Relaxed structures: La9In3N2

One point defect at a time was put into La9In3N2: La interstitial; C interstitial. The perfect cell has 28 atoms. Its lattice was held, and the atoms relaxed.

A neutral La interstitial in La9In3N2 (P-3m1), 28-atom cell, relaxed in r2SCAN:
29
Lattice="7.2776 0 0 -3.6388 6.3026 0 0 0 17.842" pbc="T T T"
N -0.086 4.224 1.405
La -0.035 1.85 2.33
La -2.116 5.454 2.33
In 3.476 2.078 2.717
La 1.491 5.134 3
La -1.386 3.473 4.391
La 2.023 1.24 5.805
La 5.505 1.125 6.198
La 3.665 4.312 6.198
In 0.426 4.519 6.532
N 3.638 2.172 7.525
La -1.732 3.273 8.945
In 0.078 0.117 9.03
La 3.618 0.161 9.067
La 1.887 3.16 9.067
N 0.014 4.281 10.561
La 1.849 5.341 11.786
La 0.019 2.235 11.892
In 3.697 2.206 11.915
La -1.756 5.308 11.892
La 1.863 1.147 14.68
La 5.38 1.128 14.814
La 3.605 4.202 14.814
In -0.022 4.26 14.783
N 3.522 2.105 16.19
In 7.163 0.005 17.474
La 3.574 0.019 17.673
La 5.327 3.147 17.705
La 1.741 3.193 17.673

A neutral La interstitial in La9In3N2 (P-3m1), 28-atom cell, relaxed in PBEsol:
29
Lattice="7.143 0 0 -3.5715 6.186 0 0 0 17.4867" pbc="T T T"
N -0.11 4.131 1.43
La 0.012 1.793 2.288
La -2.074 5.405 2.288
In 3.408 2.038 2.663
La 1.499 5.059 2.943
La -1.37 3.403 4.258
La 1.979 1.213 5.702
La 5.435 1.11 6.072
La 3.618 4.257 6.072
In 0.412 4.432 6.38
N 3.589 2.142 7.337
In 0.082 0.117 8.842
La -1.698 3.214 8.773
La 3.565 0.165 8.9
La 1.865 3.11 8.9
N 0.025 4.209 10.364
La 1.832 5.252 11.554
La 0.014 2.183 11.665
In 3.627 2.164 11.678
La -1.735 5.212 11.665
La 1.799 1.109 14.386
La 5.267 1.093 14.51
La 3.519 4.12 14.51
In -0.039 4.171 14.491
N 3.452 2.063 15.846
In 3.435 6.177 17.12
La 3.494 0.002 17.323
La 1.689 3.13 17.323
La 5.221 3.085 17.366

A neutral C interstitial in La9In3N2 (P-3m1), 28-atom cell, relaxed in r2SCAN:
{"group": "P-3m1", "cell": {"a": 7.278, "c": 17.842}, "sites": [["C", "1a", 0, 0, 0], ["In", "2c", 0, 0, 0.251], ["In", "2d", "1/3", "2/3", 0.0844], ["In", "2d", "1/3", "2/3", 0.5826], ["La", "6i", 0.0017, 0.5008, 0.7499], ["La", "6i", 0.1672, 0.3344, 0.9161], ["La", "6i", 0.1701, 0.3402, 0.4136], ["N", "2d", "1/3", "2/3", 0.3379], ["N", "2d", "1/3", "2/3", 0.8283]]}

A neutral C interstitial in La9In3N2 (P-3m1), 28-atom cell, relaxed in PBEsol:
{"group": "P-3m1", "cell": {"a": 7.143, "c": 17.487}, "sites": [["C", "1a", 0, 0, 0], ["In", "2c", 0, 0, 0.2515], ["In", "2d", "1/3", "2/3", 0.0846], ["In", "2d", "1/3", "2/3", 0.5823], ["La", "6i", 0.0011, 0.5005, 0.7484], ["La", "6i", 0.1676, 0.3352, 0.9155], ["La", "6i", 0.169, 0.3381, 0.4148], ["N", "2d", "1/3", "2/3", 0.3406], ["N", "2d", "1/3", "2/3", 0.8276]]}
